Monoclinic Sr4Sn2Sb3P from first principles

Sr4Sn2Sb3P was modelled from Sr2ZnSb2 (Cmc21) by replacing Zn by Sn, then replacing 25% of the Sb by P in an ordered pattern.

Structure relaxed by HSE06 in the program VASP. Relaxed separately: r2SCAN (VASP).

Computing times, on virtual CPUs of a shared Intel Xeon server
Method | k-points | One run
HSE06 (VASP) | 3×2×3 | not given
r2SCAN (VASP) | 5×3×5 | not given
TASK (GPAW) | 5×3×5 | 13 min on 6 CPUs
SOGGA11-X (VASP) | 3×2×3 | not given
One run is the wall time to compute the 10-atom cell from scratch, at fixed geometry with those k-points, plus any analysis of its bands, orbitals and charges, which differs between methods. Semilocal runs correct the energies, forces and stresses of HSE06 (VASP) for a coarse k-mesh, and a single run's time leaves them out.

Spin-orbit coupling is left out of the properties listed below, though the crystal holds Sb. The formation energy's elemental references include orthorhombic P. The HSE06 k-mesh is coarse, which can put its gap about 0.1 eV off.

The crystal is monoclinic (Cm). Its primitive cell in JSON:
{"lattice_angstrom": [[4.4129, 0.0, 0.0], [0.0, 0.0149, 7.1152], [2.2065, -10.6039, -0.0217]], "species": ["Sn", "Sn", "Sr", "Sr", "Sr", "Sr", "P", "Sb", "Sb", "Sb"], "fractional": [[0.3917, 0.6744, 0.2166], [0.6189, 0.188, 0.7621], [0.0401, 0.4618, 0.9198], [0.9625, 0.9663, 0.075], [0.1928, 0.8015, 0.6145], [0.7975, 0.2819, 0.405], [0.1894, 0.2458, 0.6213], [0.809, 0.7694, 0.3819], [0.4213, 0.2875, 0.1574], [0.5768, 0.8027, 0.8464]]}

Band gap (eV): HSE06 gives 0.30, r2SCAN gives 0.12
Formation energy (eV/atom): HSE06 gives −0.804, r2SCAN gives −0.879
Volume per atom (Å³): HSE06 gives 33.29, r2SCAN gives 33.41

SOGGA11-X typically makes a semiconductor's gap 1.6 eV too wide. The hybrid SOGGA11-X in the program VASP disagrees on the band gap, giving 1.47 eV.

At 0 K, the machine-learned potential PET-OMat-S finds a vibration that is very soft or unstable. Its HSE06 energy of mixing from Sr2SnSb2 and Sr2SnP2 in the Cmc21 structure is +30 meV/atom.